Relaxed structures: WMo3S6Se2

The amount of P in WMo3S6Se2 was varied, by putting it in place of one Se atom (next to 3 Mo) in cells of 36 and 24 atoms. In each cell the atoms and the lattice relaxed.

P substituting for Se (next to 3 Mo) in WMo3S6Se2 (P3m1), 16.7% P, spin-polarized, relaxed in PBE+D3(BJ) (VASP):
{"group": "P31m", "cell": {"a": 5.511, "c": 24.206}, "sites": [["Mo", "1a", 0, 0, 0.1224], ["Mo", "1a", 0, 0, 0.6267], ["Mo", "2b", "1/3", "2/3", 0.122], ["Mo", "2b", "1/3", "2/3", 0.6267], ["Mo", "3c", 0, 0.3296, 0.872], ["P", "1a", 0, 0, 0.9379], ["S", "1a", 0, 0, 0.444], ["S", "1a", 0, 0, 0.8078], ["S", "2b", "1/3", "2/3", 0.4439], ["S", "2b", "1/3", "2/3", 0.8088], ["S", "3c", 0, 0.3311, 0.0578], ["S", "3c", 0, 0.3333, 0.5626], ["S", "3c", 0, 0.3334, 0.6908], ["S", "3c", 0, 0.334, 0.1863], ["Se", "1a", 0, 0, 0.3082], ["Se", "2b", "1/3", "2/3", 0.3082], ["Se", "2b", "1/3", "2/3", 0.9427], ["W", "3c", 0, 0.3333, 0.3799]]}
